Computed properties of Ba2Ru2RhAuB4 (C222)

Ba2Ru2RhAuB4 was derived from BaIrRhB2 (I-4m2) by replacing 50% of the Rh by Co in an ordered pattern, then replacing Co by Au, then replacing Ir by Ru.

Structure relaxed by r2SCAN in a DFT program. Relaxed separately: PBEsol and the machine-learned potential PET-OMat-S.

Computing times, on virtual CPUs of a shared AMD EPYC server
Method | k-points | One run
r2SCAN | 6×6×6 | 2.2 min on 1 CPU
PBEsol | 6×6×6 | 84 s on 1 CPU
r2SCAN (second run) | 6×6×6 | 78 s on 1 CPU
PET-OMat-S | n/a | under 1 s on 1 CPU
One run is the wall time to compute the 10-atom cell from scratch, at fixed geometry with those k-points, plus any analysis of its bands, orbitals and charges, which differs between methods.

The density of states is a broadened average over interpolated bands, and can be 20% or more from the value at the Fermi level itself.

Property | r2SCAN | PBEsol | PET-OMat-S
Formation energy (eV/atom) | −0.343 | −0.269 | −0.241
Volume per atom (Å³) | 17.90 | 17.36 | 18.26
Bulk modulus (GPa) | n/a | 98 | 84
Density of states at E_F (states/eV per atom) | 0.19 | 0.21 | n/a
Shear modulus (GPa) | n/a | 56 | 46
Debye temperature from elasticity (K) | n/a | 342 | 314
Highest phonon at Γ (cm⁻¹) | 683 | 680 | 666

It has no band gap in r2SCAN, and the states at the Fermi level are mainly B p and Ru d.

At 0 K, r2SCAN finds no imaginary vibration at the zone centre.

The crystal is orthorhombic (C222). Its primitive cell in JSON:
{"lattice_angstrom": [[-3.9315, 3.9315, 0.0], [-3.9317, -3.9317, 0.0], [1.9658, 1.9658, 5.7912]], "species": ["B", "B", "B", "B", "Au", "Rh", "Ba", "Ba", "Ru", "Ru"], "fractional": [[0.013, 0.3341, 0.6421], [0.487, 0.8081, 0.6421], [0.487, 0.1919, 0.3579], [0.013, 0.6659, 0.3579], [0.75, 0.0, 0.5], [0.25, 0.5, 0.5], [0.002, 0.0, 0.0], [0.498, 0.5, 0.0], [0.75, 0.5, 0.5], [0.25, 0.0, 0.5]]}